Relaxed structures: Cu6AlSn

One point defect at a time was put into Cu6AlSn: Al vacancy; Cu vacancy (site 1 of 4); Cu vacancy (site 2 of 4). The perfect cell has 32 atoms. Its lattice was held, and the atoms relaxed.

A neutral Al vacancy in Cu6AlSn (Pmm2), 32-atom cell, relaxed in PBEsol:
{"group": "Imm2", "cell": {"a": 8.468, "b": 10.622, "c": 9.175}, "sites": [["Al", "2a", 0, 0, 0.4212], ["Al", "2a", 0, 0, 0.9206], ["Al", "2b", 0, 0.5, 0.4162], ["Cu", "4c", 0.2483, 0.5, 0.5851], ["Cu", "4c", 0.2487, 0.5, 0.0842], ["Cu", "4d", 0, 0.1176, 0.1724], ["Cu", "4d", 0, 0.1194, 0.6748], ["Cu", "4d", 0, 0.2493, 0.4028], ["Cu", "4d", 0, 0.2521, 0.9047], ["Cu", "4d", 0, 0.381, 0.1702], ["Cu", "4d", 0, 0.3827, 0.6721], ["Cu", "8e", 0.2484, 0.3822, 0.832], ["Cu", "8e", 0.2497, 0.3815, 0.3338], ["Sn", "8e", 0.2493, 0.2519, 0.0819]]}

A neutral Cu vacancy (site 1 of 4) in Cu6AlSn (Pmm2), 32-atom cell, relaxed in PBEsol:
{"group": "Imm2", "cell": {"a": 8.468, "b": 10.622, "c": 9.175}, "sites": [["Al", "4d", 0, 0.2498, 0.9187], ["Al", "4d", 0, 0.2508, 0.4211], ["Cu", "2a", 0, 0, 0.4057], ["Cu", "2b", 0, 0.5, 0.4055], ["Cu", "2b", 0, 0.5, 0.9085], ["Cu", "4d", 0, 0.1353, 0.1785], ["Cu", "4d", 0, 0.1356, 0.6736], ["Cu", "4d", 0, 0.3706, 0.1704], ["Cu", "4d", 0, 0.3751, 0.6704], ["Cu", "8e", 0.2485, 0.3642, 0.331], ["Cu", "8e", 0.2485, 0.248, 0.0835], ["Cu", "8e", 0.2489, 0.3722, 0.8333], ["Sn", "4c", 0.2361, 0, 0.0727], ["Sn", "4c", 0.2464, 0, 0.5872]]}

A neutral Cu vacancy (site 2 of 4) in Cu6AlSn (Pmm2), 32-atom cell, relaxed in PBEsol:
{"group": "Imm2", "cell": {"a": 8.468, "b": 10.622, "c": 9.175}, "sites": [["Al", "4c", 0.2467, 0, 0.6715], ["Al", "4c", 0.2497, 0.5, 0.669], ["Cu", "2a", 0, 0, 0.3325], ["Cu", "2b", 0, 0.5, 0.3357], ["Cu", "2b", 0, 0.5, 0.8339], ["Cu", "4d", 0, 0.1176, 0.0838], ["Cu", "4d", 0, 0.1182, 0.5779], ["Cu", "4d", 0, 0.3801, 0.5874], ["Cu", "4d", 0, 0.3815, 0.0804], ["Cu", "8e", 0.2477, 0.3809, 0.9195], ["Cu", "8e", 0.2479, 0.382, 0.4247], ["Cu", "8e", 0.2486, 0.247, 0.6544], ["Sn", "4d", 0, 0.2363, 0.8331], ["Sn", "4d", 0, 0.2509, 0.3317]]}
